Relaxed structures from a DFT study of Nb on Zn's site in ZnO (P63mc)

They can include metastable forms, forms that only their symmetry keeps from distorting, and reference structures, such as a clean host or a free molecule. Many lattices were held, and may come from another functional.

A supercell with the defect (1 Nb, 36 O and 35 Zn atoms, charge +3), relaxed in r2SCAN:
72
Lattice="9.7223 0 0 4.8612 8.4198 0 0 0 10.4402" pbc="T T T"
Zn 3.356 1.918 0.028
Zn 6.374 1.918 0.028
Zn 8.011 4.754 0.028
Zn 11.441 4.754 0.028
Zn 6.502 7.369 0.028
Zn 12.95 7.369 0.027
Zn 9.726 7.487 0.02
O 9.719 1.869 1.833
O 3.224 1.87 1.97
O 6.492 1.87 1.97
O 4.858 4.676 1.952
O 8.105 4.663 1.97
O 11.334 4.663 1.969
O 6.471 7.494 1.969
O 9.719 7.482 1.98
O 12.968 7.494 1.969
Zn 4.857 0.926 2.625
Zn 3.254 3.749 2.628
Zn 6.461 3.749 2.628
Zn 4.857 6.527 2.627
Zn 8.104 6.549 2.624
Zn 11.333 6.549 2.624
Zn 1.73 0.867 2.707
Zn 7.985 0.867 2.707
Zn 9.719 3.871 2.707
O 1.614 0.943 4.634
O 4.863 0.939 4.584
O 8.114 0.943 4.634
O 3.245 3.745 4.587
O 6.482 3.745 4.586
O 9.725 3.734 4.634
O 4.864 6.549 4.586
O 8.103 6.55 4.584
O 11.346 6.55 4.584
Zn 3.27 1.892 5.219
Zn 6.458 1.892 5.219
Zn 4.865 4.68 5.218
Zn 8.077 4.695 5.219
Zn 11.375 4.695 5.219
Zn 6.482 7.455 5.219
Zn 9.726 7.487 5.205
Zn 12.969 7.455 5.219
Zn 9.726 1.874 5.255
O 3.249 1.878 7.21
O 6.468 1.878 7.21
O 4.858 4.675 7.197
O 8.085 4.68 7.209
O 11.354 4.681 7.21
O 6.476 7.467 7.209
O 9.72 7.482 7.183
O 12.963 7.467 7.209
O 9.72 1.869 7.311
Zn 1.662 0.906 7.657
Zn 8.053 0.906 7.657
Zn 9.719 3.791 7.657
Zn 4.857 0.916 7.797
Zn 3.252 3.748 7.81
Zn 6.463 3.748 7.81
Zn 4.858 6.528 7.81
Zn 8.113 6.554 7.797
Zn 11.325 6.554 7.797
O 4.864 0.919 9.788
O 1.55 0.98 9.847
O 8.178 0.98 9.847
O 3.231 3.737 9.8
O 6.497 3.737 9.8
O 9.725 3.66 9.847
O 4.864 6.566 9.8
O 8.12 6.56 9.788
O 11.33 6.56 9.788
Nb 9.726 1.874 10.406
Zn 4.865 4.68 10.423

A supercell with the defect (1 Nb, 96 O and 95 Zn atoms, charge +3), relaxed in r2SCAN:
192
Lattice="12.9631 0 0 6.4815 11.2264 0 0 0 15.6603" pbc="T T T"
Zn 3.383 1.921 0.03
Zn 9.584 1.919 0.029
Zn 11.231 4.775 0.029
Zn 14.698 4.775 0.03
Zn 12.964 7.507 0.003
Zn 8.131 10.146 0.029
Zn 17.797 10.147 0.029
Zn 11.363 10.28 0.003
Zn 14.565 10.279 0.003
O 12.963 1.871 1.807
O 3.227 1.874 1.97
O 6.481 1.873 1.958
O 9.735 1.874 1.97
O 4.854 4.673 1.959
O 8.108 4.674 1.959
O 11.346 4.664 1.969
O 14.579 4.664 1.97
O 6.481 7.492 1.959
O 9.72 7.483 1.959
O 12.963 7.476 1.975
O 16.205 7.483 1.958
O 8.092 10.301 1.969
O 11.336 10.294 1.974
O 14.589 10.294 1.974
O 17.834 10.301 1.969
Zn 4.884 0.93 2.627
Zn 8.078 0.93 2.627
Zn 6.48 3.746 2.606
Zn 3.259 3.752 2.644
Zn 9.702 3.752 2.644
Zn 4.865 6.545 2.606
Zn 8.097 6.546 2.606
Zn 11.334 6.571 2.626
Zn 14.59 6.571 2.627
Zn 6.48 9.333 2.644
Zn 9.737 9.337 2.626
Zn 16.188 9.337 2.627
Zn 12.962 9.354 2.613
Zn 1.738 0.866 2.703
Zn 11.223 0.866 2.704
Zn 12.962 3.879 2.703
O 1.606 0.945 4.614
O 4.852 0.941 4.589
O 8.112 0.941 4.589
O 11.358 0.945 4.615
O 3.234 3.738 4.6
O 6.482 3.743 4.576
O 9.73 3.739 4.6
O 12.963 3.726 4.614
O 11.344 6.539 4.588
O 14.584 6.539 4.589
O 4.861 6.55 4.576
O 8.103 6.55 4.576
O 6.482 9.365 4.6
O 9.713 9.362 4.588
O 12.964 9.356 4.582
O 16.214 9.362 4.589
Zn 6.482 1.876 5.223
Zn 4.868 4.683 5.221
Zn 8.096 4.683 5.221
Zn 6.482 7.478 5.221
Zn 9.72 7.484 5.223
Zn 12.964 7.487 5.223
Zn 16.208 7.484 5.223
Zn 11.345 10.291 5.223
Zn 14.583 10.291 5.223
Zn 3.251 1.878 5.263
Zn 9.713 1.878 5.263
Zn 12.964 1.873 5.303
Zn 11.333 4.684 5.263
Zn 14.594 4.684 5.263
Zn 8.102 10.281 5.263
Zn 17.826 10.281 5.264
O 3.231 1.867 7.231
O 6.481 1.872 7.195
O 9.73 1.868 7.231
O 4.858 4.677 7.194
O 8.102 4.677 7.194
O 11.349 4.672 7.231
O 14.574 4.671 7.231
O 6.48 7.486 7.195
O 9.721 7.484 7.195
O 12.962 7.482 7.195
O 16.203 7.484 7.195
O 8.1 10.3 7.231
O 11.34 10.291 7.194
O 14.584 10.292 7.194
O 17.825 10.301 7.231
O 12.962 1.871 7.268
Zn 4.868 0.931 7.825
Zn 8.093 0.931 7.825
Zn 3.248 3.747 7.836
Zn 6.48 3.743 7.82
Zn 9.712 3.747 7.836
Zn 4.861 6.548 7.82
Zn 8.099 6.548 7.82
Zn 11.341 6.557 7.826
Zn 14.582 6.557 7.825
Zn 6.481 9.345 7.836
Zn 9.729 9.35 7.826
Zn 12.962 9.355 7.814
Zn 16.195 9.351 7.825
Zn 1.625 0.932 7.884
Zn 11.335 0.932 7.884
Zn 12.961 3.749 7.884
O 4.866 0.933 9.808
O 8.098 0.933 9.808
O 3.247 3.746 9.821
O 6.482 3.743 9.801
O 9.717 3.746 9.821
O 4.861 6.549 9.801
O 8.103 6.55 9.801
O 11.344 6.554 9.809
O 14.583 6.554 9.808
O 6.482 9.349 9.821
O 9.728 9.353 9.809
O 12.964 9.356 9.795
O 16.199 9.354 9.808
O 1.621 0.935 9.889
O 11.342 0.935 9.888
O 12.963 3.743 9.888
Zn 3.275 1.883 10.422
Zn 6.482 1.877 10.417
Zn 9.69 1.884 10.422
Zn 12.963 1.871 10.443
Zn 4.874 4.685 10.422
Zn 8.09 4.686 10.423
Zn 11.316 4.701 10.423
Zn 14.611 4.701 10.422
Zn 6.482 7.47 10.423
Zn 9.719 7.482 10.418
Zn 12.964 7.494 10.415
Zn 16.209 7.482 10.417
Zn 8.109 10.256 10.422
Zn 11.351 10.287 10.415
Zn 14.576 10.287 10.415
Zn 17.819 10.256 10.422
O 3.26 1.881 12.434
O 6.481 1.877 12.406
O 9.702 1.881 12.434
O 4.867 4.68 12.411
O 8.095 4.681 12.411
O 11.323 4.688 12.435
O 14.602 4.688 12.434
O 6.481 7.475 12.411
O 9.717 7.48 12.407
O 12.963 7.486 12.403
O 16.209 7.48 12.406
O 8.102 10.267 12.435
O 11.345 10.289 12.404
O 14.581 10.289 12.403
O 17.824 10.267 12.434
O 12.963 1.869 12.567
Zn 1.675 0.902 12.863
Zn 11.288 0.902 12.863
Zn 12.963 3.803 12.864
Zn 4.887 0.92 13.015
Zn 8.075 0.92 13.015
Zn 6.481 3.742 13.024
Zn 3.266 3.756 13.026
Zn 9.695 3.756 13.027
Zn 4.861 6.547 13.024
Zn 8.101 6.547 13.024
Zn 11.342 6.577 13.016
Zn 14.584 6.577 13.015
Zn 6.481 9.323 13.026
Zn 9.748 9.339 13.016
Zn 16.178 9.338 13.015
Zn 12.963 9.354 13.023
O 4.865 0.917 15.007
O 8.1 0.917 15.007
O 3.231 3.736 15.021
O 6.483 3.732 15.013
O 9.735 3.735 15.022
O 4.854 6.554 15.013
O 8.111 6.554 15.014
O 11.358 6.56 15.007
O 14.57 6.561 15.007
O 6.482 9.37 15.021
O 9.74 9.362 15.007
O 12.964 9.355 15.01
O 16.188 9.362 15.007
O 1.554 0.977 15.067
O 11.41 0.975 15.066
O 12.966 3.663 15.067
Zn 6.483 1.868 15.644
Nb 12.963 1.871 15.601
Zn 4.886 4.692 15.645
Zn 8.08 4.691 15.645
Zn 6.483 7.458 15.645
Zn 9.726 7.486 15.644
Zn 16.202 7.486 15.644

A supercell with the defect (1 Nb, 36 O and 35 Zn atoms, charge +3), relaxed in HSE06 with r2SCAN's correction to the forces for the k-mesh:
72
Lattice="9.7644 0 0 4.8822 8.4562 0 0 0 10.4873" pbc="T T T"
Zn 3.37 1.93 0.03
Zn 6.401 1.93 0.029
Zn 8.043 4.771 0.028
Zn 11.492 4.772 0.029
Zn 6.526 7.4 0.028
Zn 13.008 7.399 0.029
Zn 9.767 7.518 0.018
O 9.762 1.877 1.826
O 3.241 1.878 1.979
O 6.518 1.879 1.978
O 4.88 4.696 1.963
O 8.139 4.686 1.978
O 11.384 4.685 1.979
O 6.5 7.524 1.978
O 9.762 7.515 1.988
O 13.023 7.524 1.978
Zn 4.879 0.929 2.637
Zn 3.268 3.766 2.641
Zn 6.49 3.766 2.641
Zn 4.88 6.555 2.641
Zn 8.142 6.579 2.637
Zn 11.381 6.579 2.637
Zn 1.747 0.866 2.715
Zn 8.01 0.865 2.713
Zn 9.761 3.898 2.715
O 1.622 0.945 4.647
O 4.884 0.942 4.606
O 8.145 0.945 4.647
O 3.258 3.761 4.609
O 6.51 3.76 4.609
O 9.766 3.752 4.647
O 4.884 6.577 4.61
O 8.137 6.578 4.605
O 11.394 6.578 4.606
Zn 3.284 1.899 5.242
Zn 6.486 1.899 5.242
Zn 4.885 4.7 5.243
Zn 8.111 4.714 5.242
Zn 11.423 4.714 5.242
Zn 6.51 7.487 5.242
Zn 9.766 7.518 5.232
Zn 13.024 7.487 5.242
Zn 9.767 1.881 5.256
O 3.261 1.885 7.243
O 6.499 1.884 7.243
O 4.881 4.697 7.233
O 8.126 4.7 7.243
O 11.4 4.7 7.243
O 6.506 7.505 7.243
O 9.762 7.515 7.221
O 13.019 7.505 7.243
O 9.762 1.878 7.322
Zn 1.664 0.916 7.689
Zn 8.095 0.915 7.688
Zn 9.762 3.801 7.688
Zn 4.879 0.922 7.833
Zn 3.266 3.764 7.843
Zn 6.494 3.764 7.843
Zn 4.88 6.56 7.843
Zn 8.148 6.582 7.834
Zn 11.375 6.583 7.834
O 4.884 0.926 9.838
O 3.245 3.753 9.847
O 6.524 3.753 9.846
O 4.884 6.593 9.846
O 8.151 6.586 9.839
O 11.381 6.586 9.838
O 1.536 0.995 9.901
O 8.234 0.996 9.901
O 9.767 3.652 9.902
Nb 9.768 1.882 10.463
Zn 4.885 4.7 10.473

A supercell with the defect (1 Nb, 36 O and 35 Zn atoms, charge +3), relaxed in PBEsol with r2SCAN's correction to the forces for the k-mesh:
72
Lattice="9.708 0 0 4.854 8.4074 0 0 0 10.449" pbc="T T T"
Zn 3.35 1.917 0.031
Zn 6.367 1.917 0.029
Zn 8.001 4.746 0.029
Zn 11.424 4.746 0.03
Zn 6.492 7.359 0.028
Zn 12.933 7.359 0.029
Zn 9.712 7.476 0.023
O 9.704 1.866 1.836
O 3.219 1.867 1.971
O 6.482 1.868 1.97
O 4.85 4.668 1.953
O 8.091 4.656 1.97
O 11.316 4.655 1.971
O 6.461 7.482 1.969
O 9.705 7.471 1.98
O 12.949 7.481 1.969
Zn 4.85 0.925 2.628
Zn 3.248 3.743 2.631
Zn 6.451 3.743 2.632
Zn 4.85 6.517 2.631
Zn 8.091 6.539 2.627
Zn 11.316 6.539 2.627
Zn 1.724 0.866 2.708
Zn 7.972 0.865 2.708
Zn 9.702 3.862 2.709
O 1.611 0.943 4.633
O 4.857 0.938 4.587
O 8.102 0.942 4.632
O 3.24 3.74 4.589
O 6.475 3.74 4.59
O 9.711 3.729 4.634
O 4.858 6.541 4.589
O 8.092 6.541 4.587
O 11.331 6.541 4.587
Zn 3.264 1.888 5.225
Zn 6.452 1.888 5.226
Zn 4.858 4.674 5.221
Zn 8.068 4.687 5.226
Zn 11.357 4.687 5.225
Zn 6.474 7.448 5.225
Zn 12.95 7.448 5.225
Zn 9.712 7.477 5.21
Zn 9.712 1.871 5.26
O 3.243 1.874 7.214
O 6.458 1.874 7.214
O 4.851 4.668 7.199
O 8.075 4.672 7.215
O 11.336 4.673 7.214
O 6.467 7.458 7.214
O 9.705 7.471 7.186
O 12.943 7.457 7.214
O 9.704 1.865 7.311
Zn 1.658 0.906 7.678
Zn 8.042 0.905 7.678
Zn 9.705 3.783 7.677
Zn 4.849 0.914 7.805
Zn 3.247 3.742 7.815
Zn 6.454 3.741 7.815
Zn 4.851 6.519 7.815
Zn 8.101 6.544 7.804
Zn 11.307 6.544 7.804
O 4.857 0.918 9.794
O 3.227 3.732 9.804
O 6.487 3.732 9.803
O 4.857 6.555 9.803
O 8.109 6.551 9.793
O 11.313 6.55 9.794
O 1.548 0.98 9.854
O 8.164 0.978 9.854
O 9.712 3.654 9.854
Nb 9.711 1.871 10.421
Zn 4.858 4.674 10.435
